Relaxed structures: Ba2Bi3

Films of Ba2Bi3 with (010) faces were cut to different thicknesses. Each has the bulk's composition, and bare surfaces. The in-plane lattice was held at the bulk's, and all atoms relaxed.

Ba2Bi3 (Immm), relaxed in PBEsol (VASP):
{"group": "Immm", "cell": {"a": 4.792, "b": 7.803, "c": 10.117}, "sites": [["Ba", "4j", 0, 0.5, 0.2221], ["Bi", "2a", 0, 0, 0], ["Bi", "4h", 0, 0.2058, 0.5]]}

The (010) surface of Ba2Bi3 (Immm), 3.9 Å film, relaxed in PBEsol (VASP):
5
Lattice="10.117 0 0 0 4.7915 0 0 0 16.2111" pbc="T T F"
Bi 0 2.396 6.671
Ba 2.437 0 8.106
Ba 7.68 0 8.106
Bi 5.058 2.396 8.106
Bi 0 2.396 9.54

The (010) surface of Ba2Bi3 (Immm), 7.8 Å film, relaxed in PBEsol (VASP):
10
Lattice="10.117 0 0 0 4.7915 0 0 0 20.1119" pbc="T T F"
Bi 0 2.396 6.611
Ba 2.309 0 8.057
Ba 7.808 0 8.057
Bi 5.058 2.396 8.413
Bi 0 2.396 9.615
Bi 5.058 0 10.497
Bi 0 0 11.699
Ba 2.749 2.396 12.055
Ba 7.368 2.396 12.055
Bi 5.058 0 13.501

The (010) surface of Ba2Bi3 (Immm), 11.7 Å film, relaxed in PBEsol (VASP):
15
Lattice="10.117 0 0 0 4.7915 0 0 0 24.0127" pbc="T T F"
Bi 0 2.396 6.652
Ba 2.262 0 7.999
Ba 7.855 0 7.999
Bi 5.058 2.396 8.384
Bi 0 2.396 9.668
Bi 5.058 0 10.381
Bi 0 0 12.006
Ba 2.761 2.396 12.006
Ba 7.356 2.396 12.006
Bi 5.058 0 13.632
Bi 0 2.396 14.344
Bi 5.058 2.396 15.629
Ba 2.262 0 16.014
Ba 7.855 0 16.014
Bi 0 2.396 17.36
